Crystal record: Ti3GeO4 (Imm2)

This crystal was built from Ti3SnO4 (Imm2; itself made from TiO by substitution) by replacing Sn by Ge.

Method
The geometry is from PBEsol (GPAW, 800 eV cutoff) under symmetry constraints.

Computing times, on virtual CPUs of a shared server
Method | k-points | One run
PBEsol (GPAW) | 13×13×13 | 15 min on 8 CPUs
r2SCAN (VASP) | 13×13×13 | not given
One run is the wall time to compute the 8-atom cell from scratch, at fixed geometry with those k-points, plus any analysis of its bands, orbitals and charges, which differs between methods.

A machine-learned potential finds that this structure, once disturbed, distorts and gains at least 137 meV per atom. The density of states is a broadened average over interpolated bands, and can be 20% or more from the value at the Fermi level itself.

Structure
The crystal is orthorhombic (Imm2). Its primitive cell in extended XYZ format, in Å:
8
Lattice="-2.7628 0 0 0 0 -5.0736 1.3814 -6.0466 -2.5368" pbc="T T T"
O -1.381 -4.394 -2.33
O 0 -4.135 -4.855
O 0 -1.653 -4.867
O -1.381 -1.912 -2.319
Ti -1.381 0 -4.847
Ti 0 -3.098 -1.495
Ti -1.381 -2.949 -4.032
Ge 0 0 -2.315

Properties
Property | PBEsol
Formation energy (eV/atom) | −2.206
Volume per atom (Å³) | 10.59
Density of states at E_F (states/eV per atom) | 0.44

It has no band gap in PBEsol, and the states at the Fermi level are mainly Ti d. The tight-binding model GFN1-xTB has no result, as it relaxes the crystal to another structure. The machine-learned potential SevenNet-l3i5 has no result, as it relaxes the crystal to another structure.